Relaxed structures: CdS

In CdS, every Cd atom was replaced by Mn, Zn or Hg. Each began in the structure of CdS, and the atoms and the lattice relaxed within its symmetry.

MnS (Fm-3m), held on the lattice of CdS, spin-polarized, relaxed in PBEsol (VASP):
{"group": "Fm-3m", "cell": {"a": 5.409}, "sites": [["Mn", "4a", 0, 0, 0], ["S", "4b", 0, 0, 0.5]]}
